Relaxed structures: Cu3Sn

Films of Cu3Sn with (10-10) faces were cut to different thicknesses. Each has the bulk's composition, and bare surfaces. The in-plane lattice was held at the bulk's, and all atoms relaxed.

The (10-10) surface of Cu3Sn (P63/mmc), 4.8 Å film, relaxed in r2SCAN:
8
Lattice="5.522 0 0 0 4.2555 0 0 0 16.1711" pbc="T T F"
Sn 0 1.064 6.52
Cu 2.761 1.064 6.826
Cu 1.449 3.192 7.26
Cu 4.073 3.192 7.26
Cu 1.449 1.064 8.911
Cu 4.073 1.064 8.911
Cu 2.761 3.192 9.345
Sn 0 3.192 9.651

The (10-10) surface of Cu3Sn (P63/mmc), 4.8 Å film, relaxed in PBEsol:
8
Lattice="5.4924 0 0 0 4.2359 0 0 0 16.1711" pbc="T T F"
Sn 0 1.059 6.532
Cu 2.746 1.059 6.825
Cu 1.445 3.177 7.257
Cu 4.047 3.177 7.257
Cu 1.445 1.059 8.914
Cu 4.047 1.059 8.914
Cu 2.746 3.177 9.346
Sn 0 3.177 9.639

The (10-10) surface of Cu3Sn (P63/mmc), 9.5 Å film, relaxed in r2SCAN:
16
Lattice="5.522 0 0 0 4.2555 0 0 0 20.9277" pbc="T T F"
Sn 0 1.064 6.443
Cu 2.761 1.064 6.817
Cu 1.474 3.192 7.292
Cu 4.048 3.192 7.292
Cu 1.428 1.064 8.885
Cu 4.094 1.064 8.885
Cu 2.761 3.192 9.479
Sn 0 3.192 9.619
Sn 2.761 1.064 11.308
Cu 0 1.064 11.449
Cu 1.333 3.192 12.043
Cu 4.189 3.192 12.043
Cu 1.287 1.064 13.636
Cu 4.235 1.064 13.636
Cu 0 3.192 14.11
Sn 2.761 3.192 14.485

The (10-10) surface of Cu3Sn (P63/mmc), 9.5 Å film, relaxed in PBEsol:
16
Lattice="5.4924 0 0 0 4.2359 0 0 0 20.9277" pbc="T T F"
Sn 0 1.059 6.469
Cu 2.746 1.059 6.824
Cu 1.471 3.177 7.308
Cu 4.021 3.177 7.308
Cu 1.425 1.059 8.896
Cu 4.067 1.059 8.896
Cu 2.746 3.177 9.502
Sn 0 3.177 9.619
Sn 2.746 1.059 11.309
Cu 0 1.059 11.426
Cu 1.321 3.177 12.032
Cu 4.171 3.177 12.032
Cu 1.275 1.059 13.62
Cu 4.217 1.059 13.62
Cu 0 3.177 14.103
Sn 2.746 3.177 14.459

The (10-10) surface of Cu3Sn (P63/mmc), 14.3 Å film, relaxed in r2SCAN:
24
Lattice="5.522 0 0 0 4.2555 0 0 0 25.6843" pbc="T T F"
Sn 0 1.064 6.393
Cu 2.761 1.064 6.762
Cu 1.47 3.192 7.314
Cu 4.052 3.192 7.314
Cu 1.426 1.064 8.827
Cu 4.096 1.064 8.827
Cu 2.761 3.192 9.535
Sn 0 3.192 9.632
Sn 2.761 1.064 11.232
Cu 0 1.064 11.432
Cu 1.305 3.192 12.076
Cu 4.217 3.192 12.076
Cu 1.305 1.064 13.609
Cu 4.217 1.064 13.609
Cu 0 3.192 14.252
Sn 2.761 3.192 14.453
Sn 0 1.064 16.053
Cu 2.761 1.064 16.149
Cu 1.426 3.192 16.858
Cu 4.096 3.192 16.858
Cu 1.47 1.064 18.37
Cu 4.052 1.064 18.37
Cu 2.761 3.192 18.922
Sn 0 3.192 19.291

The (10-10) surface of Cu3Sn (P63/mmc), 14.3 Å film, relaxed in PBEsol:
24
Lattice="5.4924 0 0 0 4.2359 0 0 0 25.6843" pbc="T T F"
Sn 0 1.059 6.428
Cu 2.746 1.059 6.783
Cu 1.466 3.177 7.339
Cu 4.026 3.177 7.339
Cu 1.423 1.059 8.851
Cu 4.07 1.059 8.851
Sn 0 3.177 9.644
Cu 2.746 3.177 9.562
Sn 2.746 1.059 11.245
Cu 0 1.059 11.426
Cu 1.296 3.177 12.081
Cu 4.196 3.177 12.081
Cu 1.296 1.059 13.603
Cu 4.196 1.059 13.603
Cu 0 3.177 14.259
Sn 2.746 3.177 14.439
Sn 0 1.059 16.041
Cu 2.746 1.059 16.122
Cu 1.423 3.177 16.833
Cu 4.07 3.177 16.833
Cu 1.466 1.059 18.346
Cu 4.026 1.059 18.346
Cu 2.746 3.177 18.901
Sn 0 3.177 19.256
